Relaxed structures: Hf3ZrO8

One point defect at a time was put into Hf3ZrO8: Hf vacancy (site 1 of 2); Hf vacancy (site 2 of 2); Li interstitial. The perfect cell has 24 atoms. Its lattice was held, and the atoms relaxed.

A neutral Hf vacancy (site 1 of 2) in Hf3ZrO8 (P2/m), 24-atom cell, spin-polarized, relaxed in PBEsol (VASP):
23
Lattice="-4.8217 3.2091 -0.0026 4.8217 3.2091 0.0026 -0.0051 3.2091 -9.6438" pbc="T T T"
O -0.884 4.814 -8.632
O -0.865 8.023 -8.592
O -3.28 6.397 -8.191
O 1.541 6.44 -8.189
Hf 2.409 4.814 -7.266
Hf -2.384 4.814 -7.246
O -1.517 3.193 -6.256
O -1.517 6.435 -6.256
O -3.916 4.814 -5.865
O 0.952 4.814 -5.77
Hf -0.023 3.217 -4.864
Hf -0.023 6.41 -4.864
O 3.822 4.814 -4.004
O -0.879 4.814 -3.876
O 1.237 2.754 -3.354
O -3.585 3.664 -3.356
Hf -2.225 4.814 -2.294
O -1.423 3.233 -1.4
O 3.398 3.185 -1.398
O 0.75 4.814 -1.093
O 1.084 1.605 -0.828
Zr -4.801 3.219 -0.037
Zr 0.021 3.199 -0.034

A neutral Hf vacancy (site 2 of 2) in Hf3ZrO8 (P2/m), 24-atom cell, spin-polarized, relaxed in PBEsol (VASP):
23
Lattice="-4.8217 3.2091 -0.0026 4.8217 3.2091 0.0026 -0.0051 3.2091 -9.6438" pbc="T T T"
Zr -4.802 6.421 -9.615
Zr -0.032 6.421 -9.573
O -0.902 4.786 -8.643
O -0.902 8.056 -8.643
O -3.283 6.421 -8.212
O 1.536 6.421 -8.234
Hf -2.404 4.828 -7.18
Hf 2.418 4.804 -7.178
O -1.369 6.421 -6.379
O -1.654 3.212 -6.156
O -3.843 4.788 -5.832
O 0.979 4.845 -5.829
Hf 0.171 6.421 -4.939
O 3.642 4.365 -3.862
O -1.179 5.267 -3.865
O 1.511 6.421 -3.351
O 1.392 3.212 -3.226
Hf -2.452 4.809 -2.368
Hf 2.37 4.824 -2.366
O -1.491 3.212 -1.454
O 3.294 3.212 -1.363
O 0.884 1.632 -0.962
O 0.884 4.791 -0.962

A neutral Li interstitial in Hf3ZrO8 (P2/m), 24-atom cell, relaxed in PBEsol (VASP):
25
Lattice="-4.8217 3.2091 -0.0026 4.8217 3.2091 0.0026 -0.0051 3.2091 -9.6438" pbc="T T T"
Zr -0.267 6.387 -9.493
O -1.08 4.581 -8.793
O -1.08 8.193 -8.793
O -3.31 6.387 -8.162
O 1.352 6.387 -8.066
Hf -2.401 4.776 -7.196
Hf 2.421 4.788 -7.193
O -1.464 3.178 -6.283
O -1.43 6.387 -6.315
O -3.869 4.788 -5.737
O 0.953 4.777 -5.735
Hf -0.003 3.178 -4.822
Hf -0.003 6.387 -4.822
O -0.958 4.777 -3.909
O 3.863 4.788 -3.906
O 1.458 3.178 -3.36
O 1.425 6.387 -3.329
Hf -2.426 4.788 -2.451
Hf 2.396 4.776 -2.448
O 3.465 3.178 -1.576
O -1.517 3.178 -1.484
O 1.075 1.775 -0.851
O 1.075 4.581 -0.851
Zr -4.56 3.178 -0.153
Li 2.411 3.177 0.001
